Relaxed structures: HfZrGe2O8

One point defect at a time was put into HfZrGe2O8: Ge vacancy (site 1 of 2); Li interstitial. The perfect cell has 24 atoms. Its lattice was held, and the atoms relaxed.

HfZrGe2O8 (I-4), relaxed in r2SCAN+rVV10:
{"group": "I-4", "cell": {"a": 4.855, "c": 10.52}, "sites": [["Ge", "2a", 0, 0, 0], ["Ge", "2d", 0, 0.5, 0.75], ["Hf", "2c", 0, 0.5, 0.25], ["O", "8g", 0.1712, 0.2674, 0.0825], ["O", "8g", 0.1735, 0.7672, 0.6684], ["Zr", "2b", 0, 0, 0.5]]}

A neutral Ge vacancy (site 1 of 2) in HfZrGe2O8 (I-4), 24-atom cell, spin-polarized, relaxed in r2SCAN:
23
Lattice="-2.4317 2.4317 5.2787 2.4317 -2.4317 5.2787 4.8633 4.8633 0" pbc="T T T"
Zr 2.432 2.432 0.05
O 1.347 1.566 1.789
O 3.517 3.297 1.789
Ge 0.01 2.327 2.637
Ge 4.853 2.536 2.637
O -0.867 1.077 3.5
O 4.116 1.197 3.526
O 0.747 3.666 3.526
O 5.73 3.787 3.5
O 1.643 1.125 4.387
O 3.22 3.738 4.387
Zr 0 0 5.232
Ge 2.432 2.432 5.272
O -1.055 1.522 6.238
O 3.729 1.64 6.17
O 1.134 3.223 6.17
O 5.919 3.341 6.238
O 1.185 0.746 7.019
O 3.679 4.117 7.019
Hf 0.052 2.415 7.916
Hf 4.812 2.448 7.916
O 0.929 1.356 9.606
O 3.934 3.507 9.606

A neutral Ge vacancy (site 1 of 2) in HfZrGe2O8 (I-4), 24-atom cell, spin-polarized, relaxed in PBEsol:
23
Lattice="-2.43 2.43 5.2547 2.43 -2.43 5.2547 4.8599 4.8599 0" pbc="T T T"
Zr 2.43 2.43 0.021
O 1.354 1.542 1.761
O 3.506 3.318 1.761
Ge 0.011 2.29 2.621
Ge 4.849 2.57 2.621
O -0.881 1.075 3.524
O 4.092 1.225 3.51
O 0.768 3.635 3.51
O 5.741 3.785 3.524
O 1.631 1.122 4.349
O 3.229 3.738 4.349
Zr 0 0 5.237
Ge 2.43 2.43 5.24
O 3.73 1.634 6.146
O 1.13 3.226 6.146
O -1.036 1.482 6.268
O 5.896 3.378 6.268
O 1.215 0.762 6.969
O 3.645 4.098 6.969
Hf 0.059 2.396 7.882
Hf 4.801 2.464 7.882
O 0.969 1.382 9.523
O 3.891 3.478 9.523

A neutral Ge vacancy (site 1 of 2) in HfZrGe2O8 (I-4), 24-atom cell, spin-polarized, relaxed in r2SCAN+rVV10:
23
Lattice="-2.4274 2.4274 5.2601 2.4274 -2.4274 5.2601 4.8548 4.8548 0" pbc="T T T"
Zr 2.427 2.427 0.049
O 1.345 1.564 1.78
O 3.51 3.291 1.78
Ge 0.011 2.326 2.627
Ge 4.844 2.528 2.627
O -0.865 1.077 3.489
O 4.108 1.19 3.517
O 0.747 3.664 3.517
O 5.719 3.778 3.489
O 1.639 1.124 4.367
O 3.216 3.731 4.367
Zr 0 0 5.214
Ge 2.427 2.427 5.253
O -1.064 1.524 6.212
O 3.721 1.635 6.152
O 1.133 3.219 6.152
O 5.919 3.331 6.212
O 1.18 0.748 6.992
O 3.675 4.107 6.992
Hf 0.05 2.41 7.888
Hf 4.805 2.445 7.888
O 0.922 1.342 9.577
O 3.932 3.513 9.577

A neutral Li interstitial in HfZrGe2O8 (I-4), 24-atom cell, relaxed in r2SCAN:
25
Lattice="-2.4317 2.4317 5.2787 2.4317 -2.4317 5.2787 4.8633 4.8633 0" pbc="T T T"
O 1.425 1.529 1.744
O 3.646 3.245 1.745
Hf 2.495 4.811 2.659
O -0.742 1.122 3.475
O 4.072 1.091 3.501
O 0.869 3.637 3.475
O 5.782 3.668 3.501
O 1.653 1.097 4.429
O 3.312 3.671 4.361
Li 0.064 2.38 4.804
Ge 2.534 2.386 5.282
Zr 4.912 4.726 5.272
Zr 0.078 4.896 5.272
Ge 2.456 7.236 5.282
O -1.049 1.563 6.107
O 1.176 3.196 6.107
O 3.78 1.549 6.195
O 6.073 3.21 6.195
O 1.134 0.799 7.023
O 3.776 3.945 7.024
Ge 2.495 -0.052 7.728
Hf 0.064 2.38 7.942
Ge 2.495 4.811 7.895
O 4.11 3.52 9.64
O 0.906 1.231 9.708

A neutral Li interstitial in HfZrGe2O8 (I-4), 24-atom cell, relaxed in PBEsol:
25
Lattice="-2.43 2.43 5.2547 2.43 -2.43 5.2547 4.8599 4.8599 0" pbc="T T T"
O 1.44 1.513 1.724
O 3.646 3.263 1.72
Hf 2.493 4.808 2.647
O -0.756 1.111 3.473
O 4.05 1.089 3.505
O 0.883 3.645 3.473
O 5.797 3.667 3.505
O 3.33 3.673 4.331
O 1.626 1.085 4.408
Li 0.063 2.378 4.779
Zr 4.906 4.723 5.248
Zr 0.081 4.893 5.248
Ge 2.533 2.383 5.259
Ge 2.454 7.232 5.259
O -1.04 1.54 6.088
O 1.167 3.216 6.088
O 3.787 1.522 6.173
O 6.06 3.234 6.173
O 1.117 0.813 6.979
O 3.771 3.922 6.975
Ge 2.493 -0.052 7.681
Hf 0.063 2.378 7.905
Ge 2.493 4.808 7.862
O 4.087 3.513 9.586
O 0.931 1.24 9.663

A neutral Li interstitial in HfZrGe2O8 (I-4), 24-atom cell, relaxed in r2SCAN+rVV10:
25
Lattice="-2.4274 2.4274 5.2601 2.4274 -2.4274 5.2601 4.8548 4.8548 0" pbc="T T T"
O 1.425 1.526 1.736
O 3.641 3.242 1.732
Hf 2.491 4.803 2.648
O -0.74 1.12 3.467
O 4.063 1.092 3.493
O 0.867 3.63 3.467
O 5.773 3.659 3.493
O 3.306 3.663 4.339
O 1.65 1.094 4.411
Li 0.063 2.375 4.791
Ge 2.531 2.382 5.263
Zr 4.903 4.719 5.252
Zr 0.079 4.887 5.252
Ge 2.451 7.223 5.263
O -1.05 1.56 6.091
O 1.177 3.191 6.091
O 3.77 1.543 6.179
O 6.066 3.208 6.179
O 1.129 0.797 6.997
O 3.768 3.936 6.992
Ge 2.491 -0.052 7.698
Hf 0.063 2.375 7.916
Ge 2.491 4.803 7.865
O 4.103 3.515 9.599
O 0.904 1.229 9.671
